Relaxed structures: ZrCS

Biaxial strain was applied to ZrCS in the (001) plane. Positive strain is tensile. Indices refer to the conventional cell of the ordered crystal (C2/m). The atoms and the rest of the lattice relaxed, so that the only stress is the imposed one.

ZrCS (C2/m), relaxed in PBE (GPAW):
{"group": "C2/m", "cell": {"a": 8.024, "b": 3.58, "c": 6.753, "beta": 110.47}, "sites": [["C", "4i", 0.0602, 0.5, 0.9434], ["S", "4i", 0.1339, 0, 0.5367], ["Zr", "4i", 0.1983, 0, 0.166]]}

ZrCS (C2/m), -2% biaxial strain in the (001) plane, relaxed in PBE (GPAW):
{"group": "C2/m", "cell": {"a": 7.863, "b": 3.508, "c": 6.839, "beta": 110.19}, "sites": [["C", "4i", 0.0576, 0.5, 0.9386], ["S", "4i", 0.1353, 0, 0.5367], ["Zr", "4i", 0.1961, 0, 0.1681]]}

ZrCS (C2/m), -1% biaxial strain in the (001) plane, relaxed in PBE (GPAW):
{"group": "C2/m", "cell": {"a": 7.943, "b": 3.544, "c": 6.794, "beta": 110.36}, "sites": [["C", "4i", 0.059, 0.5, 0.941], ["S", "4i", 0.1346, 0, 0.5367], ["Zr", "4i", 0.1969, 0, 0.1668]]}

ZrCS (C2/m), +1% biaxial strain in the (001) plane, relaxed in PBE (GPAW):
{"group": "C2/m", "cell": {"a": 8.104, "b": 3.616, "c": 6.712, "beta": 110.54}, "sites": [["C", "4i", 0.0613, 0.5, 0.9457], ["S", "4i", 0.1332, 0, 0.5367], ["Zr", "4i", 0.1998, 0, 0.1655]]}

ZrCS (C2/m), +2% biaxial strain in the (001) plane, relaxed in PBE (GPAW):
{"group": "C2/m", "cell": {"a": 8.184, "b": 3.651, "c": 6.671, "beta": 110.58}, "sites": [["C", "4i", 0.0623, 0.5, 0.948], ["S", "4i", 0.1325, 0, 0.5367], ["Zr", "4i", 0.2015, 0, 0.1652]]}

ZrCS (C2/m), +2% biaxial strain in the (001) plane, other dimensions held, relaxed in PBE (GPAW):
{"group": "C2/m", "cell": {"a": 8.184, "b": 3.651, "c": 6.769, "beta": 110.84}, "sites": [["C", "4i", 0.0623, 0.5, 0.9487], ["S", "4i", 0.1328, 0, 0.5365], ["Zr", "4i", 0.2019, 0, 0.1648]]}
